Relaxed structures: LaRh3

Hydrostatic pressure was applied to LaRh3. The atoms and the lattice relaxed at each pressure.

LaRh3 (R-3m), at 3 GPa, relaxed in PBEsol (VASP):
{"group": "R-3m", "cell": {"a": 5.244, "c": 26.154}, "sites": [["La", "3a", 0, 0, 0], ["La", "6c", 0, 0, 0.1391], ["Rh", "3b", 0, 0, 0.5], ["Rh", "6c", 0, 0, 0.3327], ["Rh", "18h", 0.0011, 0.5006, 0.0812]]}

LaRh3 (R-3m), at 6 GPa, relaxed in PBEsol (VASP):
{"group": "R-3m", "cell": {"a": 5.216, "c": 26.016}, "sites": [["La", "3a", 0, 0, 0], ["La", "6c", 0, 0, 0.1394], ["Rh", "3b", 0, 0, 0.5], ["Rh", "6c", 0, 0, 0.3328], ["Rh", "18h", 0.0008, 0.5004, 0.0813]]}

LaRh3 (R-3m), at 9 GPa, relaxed in PBEsol (VASP):
{"group": "R-3m", "cell": {"a": 5.19, "c": 25.889}, "sites": [["La", "3a", 0, 0, 0], ["La", "6c", 0, 0, 0.1396], ["Rh", "3b", 0, 0, 0.5], ["Rh", "6c", 0, 0, 0.3329], ["Rh", "18h", 0.0005, 0.5002, 0.0815]]}

LaRh3 (R-3m), at 12 GPa, relaxed in PBEsol (VASP):
{"group": "R-3m", "cell": {"a": 5.166, "c": 25.772}, "sites": [["La", "3a", 0, 0, 0], ["La", "6c", 0, 0, 0.1398], ["Rh", "3b", 0, 0, 0.5], ["Rh", "6c", 0, 0, 0.3329], ["Rh", "18h", 0.0002, 0.5001, 0.0816]]}
